Relaxed structures: Ag2Nb2O3Se3

In Ag2Nb2O3Se3 at 4 GPa, every Nb atom was replaced by V or Sb. Each began in the structure of Ag2Nb2O3Se3, and the atoms and the lattice relaxed at 4 GPa within its symmetry.

Ag2V2O3Se3 (R3), at 4 GPa, spin-polarized, relaxed in PBE:
{"group": "R3", "cell": {"a": 5.855, "c": 16.001}, "sites": [["Ag", "3a", 0, 0, 0.259], ["Ag", "3a", 0, 0, 0.727], ["O", "9b", 0.1234, 0.7898, 0.0929], ["Se", "9b", 0.1027, 0.3408, 0.5904], ["V", "3a", 0, 0, 0.0543], ["V", "3a", 0, 0, 0.4663]]}

Ag2Sb2O3Se3 (R3), at 4 GPa, relaxed in PBE:
{"group": "R3", "cell": {"a": 5.315, "c": 23.888}, "sites": [["Ag", "3a", 0, 0, 0.3221], ["Ag", "3a", 0, 0, 0.6849], ["O", "9b", 0.0234, 0.6814, 0.0907], ["Sb", "3a", 0, 0, 0.05], ["Sb", "3a", 0, 0, 0.4707], ["Se", "9b", 0.0733, 0.3403, 0.5856]]}
